Relaxed structures: CdHgS2

Films of CdHgS2 with (11-20) faces were cut to different thicknesses. Each has the bulk's composition, and bare surfaces. Indices refer to the conventional cell of the ordered crystal (R3m). On the cubic axes of the simpler crystal in which Cd and Hg aren't told apart, (11-20) is of the type {110}. The in-plane lattice was held at the bulk's, and all atoms relaxed.

The (11-20) surface of CdHgS2 (R3m), 10.5 Å film, relaxed in PBE:
20
Lattice="7.2858 -0.0014 0 -2.4404 6.8857 0 0 0 21.4332" pbc="T T F"
S 3.684 2.585 6.325
S -1.271 5.987 6.391
Hg 3.323 0.198 6.929
Cd 5.872 3.579 6.995
Hg 2.576 3.407 8.477
Cd -2.371 6.81 8.547
S 0.113 2.499 8.644
S 2.482 5.99 8.61
S 3.712 2.574 10.717
Cd -1.122 3.383 10.717
S -1.206 5.963 10.717
Hg 1.231 6.867 10.717
S 0.113 2.499 12.789
S 2.482 5.99 12.824
Cd -2.371 6.81 12.886
Hg 2.576 3.407 12.956
Cd 5.872 3.579 14.438
Hg 3.323 0.198 14.505
S -1.271 5.987 15.042
S 3.684 2.585 15.108
